Relaxed structures: ZnAl2O4

In ZnAl2O4, one Al atom in 8 was replaced by Be, Nb or Rh. All runs used one cell of 28 atoms, in which the atoms and the lattice relaxed.

Be substituting for Al in ZnAl2O4 (Fd-3m), 1 in 8, spin-polarized, relaxed in r2SCAN (VASP):
{"group": "P2/m", "cell": {"a": 5.684, "b": 5.683, "c": 8.047, "beta": 90.41}, "sites": [["Al", "1d", 0.5, 0, 0], ["Al", "1f", 0, 0.5, 0.5], ["Al", "1h", 0.5, 0.5, 0.5], ["Al", "4o", 0.2448, 0.2477, 0.2467], ["Be", "1a", 0, 0, 0], ["O", "2m", 0.0268, 0, 0.2326], ["O", "2m", 0.4707, 0, 0.2366], ["O", "2n", 0.0254, 0.5, 0.264], ["O", "2n", 0.4701, 0.5, 0.2636], ["O", "4o", 0.2494, 0.2776, 0.4855], ["O", "4o", 0.2499, 0.221, 0.0136], ["Zn", "2m", 0.2471, 0, 0.6278], ["Zn", "2n", 0.2517, 0.5, 0.8776]]}

Nb substituting for Al in ZnAl2O4 (Fd-3m), 1 in 8, spin-polarized, relaxed in r2SCAN (VASP):
{"group": "P2/m", "cell": {"a": 5.826, "b": 5.729, "c": 8.216, "beta": 91.79}, "sites": [["Al", "1b", 0, 0.5, 0], ["Al", "1e", 0.5, 0.5, 0], ["Al", "1g", 0.5, 0, 0.5], ["Al", "4o", 0.2629, 0.251, 0.2418], ["Nb", "1c", 0, 0, 0.5], ["O", "2m", 0.0549, 0, 0.239], ["O", "2m", 0.4853, 0, 0.2656], ["O", "2n", 0.0351, 0.5, 0.2328], ["O", "2n", 0.4795, 0.5, 0.2298], ["O", "4o", 0.2529, 0.2813, 0.0114], ["O", "4o", 0.2699, 0.2368, 0.4739], ["Zn", "2m", 0.2446, 0, 0.8754], ["Zn", "2n", 0.2432, 0.5, 0.6304]]}

Rh substituting for Al in ZnAl2O4 (Fd-3m), 1 in 8, relaxed in r2SCAN (VASP):
{"group": "P2/m", "cell": {"a": 5.781, "b": 5.726, "c": 8.134, "beta": 90.86}, "sites": [["Al", "1b", 0, 0.5, 0], ["Al", "1e", 0.5, 0.5, 0], ["Al", "1g", 0.5, 0, 0.5], ["Al", "4o", 0.2571, 0.2511, 0.2466], ["O", "2m", 0.0415, 0, 0.2504], ["O", "2m", 0.4774, 0, 0.2634], ["O", "2n", 0.0329, 0.5, 0.235], ["O", "2n", 0.476, 0.5, 0.2326], ["O", "4o", 0.2508, 0.28, 0.013], ["O", "4o", 0.2663, 0.231, 0.4799], ["Rh", "1c", 0, 0, 0.5], ["Zn", "2m", 0.2498, 0, 0.8756], ["Zn", "2n", 0.2439, 0.5, 0.6283]]}
